TlCu3HfSe4 (P-43m)

TlCu3HfSe4 was modelled from RbCu3HfSe4 (P-43m) by replacing Rb by Tl.

We optimised the atoms and lattice with plane-wave PBEsol in VASP, keeping the symmetry. We then ran the hybrid HSE06 (VASP) on the result. For comparison we relaxed it with the machine-learned potential MACE-MPA-0.

Computing times, on virtual CPUs of a shared server
Method | k-points | One run
PBEsol (VASP) | 5×5×5 | not given
r2SCAN (GPAW) | 5×5×5 | 5.7 min on 2 CPUs
HSE06 (VASP) | 3×3×3 | not given
MACE-MPA-0 | n/a | under 1 s on 1 CPU
One run is the wall time to compute the 9-atom cell from scratch, at fixed geometry with those k-points, plus any analysis of its bands, orbitals and charges, which differs between methods.

A machine-learned potential finds that this structure, once disturbed, distorts and gains at least 82 meV per atom. The HSE06 k-mesh misses a band edge, which was reached by a step of 0.30 eV along the PBEsol bands. Spin-orbit coupling is left out of the properties listed below, though the crystal holds Tl.

Property | PBEsol | HSE06 | MACE-MPA-0
Band gap (eV) | 1.62 | 2.59 | n/a
Formation energy (eV/atom) | −0.393 | n/a | −0.447
Volume per atom (Å³) | 25.42 | n/a | 27.35
Harmonic-mean hole mass (m_e) | 0.75 | n/a | n/a
Highest TO phonon at Γ (cm⁻¹) | 282 | n/a | 262

In PBEsol the gap is indirect; the valence edge is mainly Cu d and Se p.

At 0 K, PBEsol finds no imaginary vibration at the zone centre, though MACE-MPA-0 finds it unstable against strain.

The crystal is cubic (P-43m). Its primitive cell in JSON:
{"lattice_angstrom": [[6.116, 0.0, 0.0], [0.0, 6.116, 0.0], [0.0, 0.0, 6.116]], "species": ["Cu", "Cu", "Cu", "Se", "Se", "Se", "Se", "Tl", "Hf"], "fractional": [[0.0, 0.5, 0.0], [0.0, 0.0, 0.5], [0.5, 0.0, 0.0], [0.231, 0.231, 0.231], [0.769, 0.769, 0.231], [0.231, 0.769, 0.769], [0.769, 0.231, 0.769], [0.5, 0.5, 0.5], [0.0, 0.0, 0.0]]}

Tl has 4 Se at 2.85 Å.